Trigonal Sn5ZnSe3Te3 from first principles

This crystal was built from Cd5ZnSe3Te3 (P3m1; itself made from Cd2SeTe by substitution) by replacing Cd by Sn.

r2SCAN: meta-GGA DFT (VASP), gave the structure
HSE06: hybrid DFT (VASP), at the r2SCAN geometry
PBEsol: plane-wave DFT (VASP), relaxed for itself
PET-MAD-S 1.6: machine-learned potential, relaxed for itself

Computing times, on virtual CPUs of a shared Intel Xeon server
Method | k-points | One run
r2SCAN (VASP) | 9×9×2 | not given
r2SCAN (GPAW) | 9×9×2 | 4.4 min on 8 CPUs
PBEsol (VASP) | 9×9×2 | not given
HSE06 (VASP) | 8×8×2 | not given
PET-MAD-S 1.6 | n/a | under 1 s on 1 CPU
One run is the wall time to compute the 12-atom cell from scratch, at fixed geometry with those k-points, plus any analysis of its bands, orbitals and charges, which differs between methods. HSE06 (VASP) takes its exact exchange from every second k-point along each axis.

The cell's proportions changed by 32% as it relaxed. A machine-learned potential finds that this structure, once disturbed, distorts and gains at least 110 meV per atom. HSE06 tends to make a metal's bands too wide and its moments too large, so a GGA is often nearer to measurement. The density of states is a broadened average over interpolated bands, and can be 20% or more from the value at the Fermi level itself.

data_Sn5ZnSe3Te3
_symmetry_space_group_name_H-M 'P3m1'
_symmetry_Int_Tables_number 156
_cell_length_a 5.112
_cell_length_b 5.112
_cell_length_c 19.237
_cell_angle_alpha 90
_cell_angle_beta 90
_cell_angle_gamma 120
loop_
_atom_site_label
_atom_site_fract_x
_atom_site_fract_y
_atom_site_fract_z
Zn1 0 0 0.4954
Se1 0 0 0.0287
Se2 0 0 0.3678
Se3 0 0 0.6935
Sn1 0 0 0.1732
Sn2 0.3333 0.6667 0.0196
Sn3 0.3333 0.6667 0.3595
Sn4 0 0 0.8382
Sn5 0.3333 0.6667 0.6828
Te1 0.3333 0.6667 0.1998
Te2 0.3333 0.6667 0.5266
Te3 0.3333 0.6667 0.8628

Method | Formation energy (eV/atom) | Volume per atom (Å³) | Density of states within 0.4 eV of E_F (states/eV per atom)
r2SCAN | −0.180 | 36.28 | 0.13
HSE06 | n/a | n/a | 0.09
PBEsol | −0.163 | 34.91 | 0.16
PET-MAD-S 1.6 | −0.187 | 35.77 | n/a

It has no band gap in r2SCAN. It has none in HSE06 either.

At 0 K, PET-MAD-S 1.6 finds it unstable against strain.